Relaxed structures: GeBi2Sb2Te7

In GeBi2Sb2Te7, one Te atom in 21 (site 2 of 7) was replaced by Cl, As or Br. All runs used one cell of 36 atoms, in which the atoms and the lattice relaxed.

Cl substituting for Te (site 2 of 7) in GeBi2Sb2Te7 (P3m1), 1 in 21, relaxed in rev-vdW-DF2 (VASP):
{"group": "P31m", "cell": {"a": 7.556, "c": 23.537}, "sites": [["Bi", "1a", 0, 0, 0.091], ["Bi", "2b", "1/3", "2/3", 0.0842], ["Bi", "3c", 0, 0.3347, 0.6571], ["Cl", "1a", 0, 0, 0.8544], ["Ge", "3c", 0, 0.6665, 0.4977], ["Sb", "1a", 0, 0, 0.344], ["Sb", "2b", "1/3", "2/3", 0.3435], ["Sb", "3c", 0, 0.348, 0.9152], ["Te", "1a", 0, 0, 0.5683], ["Te", "2b", "1/3", "2/3", 0.5675], ["Te", "2b", "1/3", "2/3", 0.8422], ["Te", "3c", 0, 0.3346, 0.4268], ["Te", "3c", 0, 0.337, 0.1611], ["Te", "3c", 0, 0.6628, 0.9947], ["Te", "3c", 0, 0.668, 0.2712], ["Te", "3c", 0, 0.6701, 0.732]]}

As substituting for Te (site 2 of 7) in GeBi2Sb2Te7 (P3m1), 1 in 21, relaxed in rev-vdW-DF2 (VASP):
{"group": "P31m", "cell": {"a": 7.477, "c": 23.654}, "sites": [["As", "1a", 0, 0, 0.8439], ["Bi", "1a", 0, 0, 0.0805], ["Bi", "2b", "1/3", "2/3", 0.0848], ["Bi", "3c", 0, 0.3348, 0.66], ["Ge", "3c", 0, 0.667, 0.4989], ["Sb", "1a", 0, 0, 0.3428], ["Sb", "2b", "1/3", "2/3", 0.3429], ["Sb", "3c", 0, 0.3107, 0.9094], ["Te", "1a", 0, 0, 0.5709], ["Te", "2b", "1/3", "2/3", 0.5699], ["Te", "2b", "1/3", "2/3", 0.8413], ["Te", "3c", 0, 0.3317, 0.1608], ["Te", "3c", 0, 0.3337, 0.4287], ["Te", "3c", 0, 0.6648, 0.997], ["Te", "3c", 0, 0.6665, 0.2704], ["Te", "3c", 0, 0.6706, 0.7363]]}

Br substituting for Te (site 2 of 7) in GeBi2Sb2Te7 (P3m1), 1 in 21, relaxed in rev-vdW-DF2 (VASP):
{"group": "P31m", "cell": {"a": 7.567, "c": 23.59}, "sites": [["Bi", "1a", 0, 0, 0.0919], ["Bi", "2b", "1/3", "2/3", 0.0849], ["Bi", "3c", 0, 0.334, 0.6559], ["Br", "1a", 0, 0, 0.849], ["Ge", "3c", 0, 0.6666, 0.4973], ["Sb", "1a", 0, 0, 0.3442], ["Sb", "2b", "1/3", "2/3", 0.3437], ["Sb", "3c", 0, 0.352, 0.9166], ["Te", "1a", 0, 0, 0.5674], ["Te", "2b", "1/3", "2/3", 0.567], ["Te", "2b", "1/3", "2/3", 0.8433], ["Te", "3c", 0, 0.3347, 0.4267], ["Te", "3c", 0, 0.3372, 0.1616], ["Te", "3c", 0, 0.6654, 0.996], ["Te", "3c", 0, 0.6679, 0.7306], ["Te", "3c", 0, 0.6682, 0.2718]]}
